BaIr2BP (I4mm)

The starting structure is a calculated one from the Open Quantum Materials Database.

Structure relaxed by r2SCAN in our DFT code. Relaxed separately: the hybrid HSE06 (our DFT code).

Computing times, on virtual CPUs of a shared AMD EPYC server
Method | k-points | One run
r2SCAN (our DFT code) | 10×10×10 | 72 s on 1 CPU
r2SCAN+D3(BJ)-ATM (our DFT code) | 10×10×10 | 2 min on 1 CPU
OFR2 (VASP) | 10×10×10 | not given
HSE06 (our DFT code) | 8×8×8 | 59 s on 4 CPUs
HISS (our DFT code) | 8×8×8 | 67 s on 4 CPUs
One run is the wall time to compute the 5-atom cell from scratch, at fixed geometry with those k-points, plus any analysis of its bands, orbitals and charges, which differs between methods.

The formation energy's elemental references include orthorhombic P. The plasma energy is the unscreened one, from the bands' slopes on the Fermi surface, which was sampled on a fine grid of its own, and not on the k-mesh. It is not the plasmon's energy, which is shifted by transitions between bands. Among metals that have been measured, Drude fits to optical data mostly come within 10% of such values for simple and noble metals. They are up to about 40% lower for transition metals and their compounds, and lower still for strongly correlated ones. The mean over directions is a root mean square. Spin-orbit coupling can matter with Ir: in tests on metals with 5d elements, it lowered the plasma energy by 5% typically and 17% at most. The resistivity is only the part that phonons cause in a perfect, ordered crystal, by the Boltzmann equation with harmonic phonons and no thermal expansion. In tests, half of 74 compounds measured 1.1 to 2 times r2SCAN's value, or 1.2 to 2.1 times PBEsol's, in part from their defects. A quarter measured more, carbides often several times as much, and a few about a third less than was computed. Spin-orbit coupling is left out, and can matter with Ir: in tests with Ta, W, Re, Ir and Pt, leaving it out put the resistivity 4 to 36% low. The mean over directions is the inverse of the mean conductivity, and is near a polycrystal's value. HSE06 tends to make a metal's bands too wide and its moments too large, so a GGA is often nearer to measurement.

Tetragonal, I4mm (No. 107), with a = 3.941 Å, c = 12.061 Å
B 2a (0, 0, 0.3224)
P 2a (0, 0, 0.6488)
Ba 2a (0, 0, 0.0005)
Ir 4b (0, 1/2, 0.2529)

At 0 K, r2SCAN finds no imaginary vibration in a supercell of 320 atoms.

Property | r2SCAN | HSE06
Formation energy (eV/atom) | −0.809 | −0.829
Volume per atom (Å³) | 18.73 | 18.52
Resistivity from phonons at 300 K (mean over directions), in μΩ cm | 33.7 | n/a
Drude plasma energy (mean over directions), in eV | 2.74 | n/a

It has no band gap in r2SCAN. It has none in HSE06 or HISS either.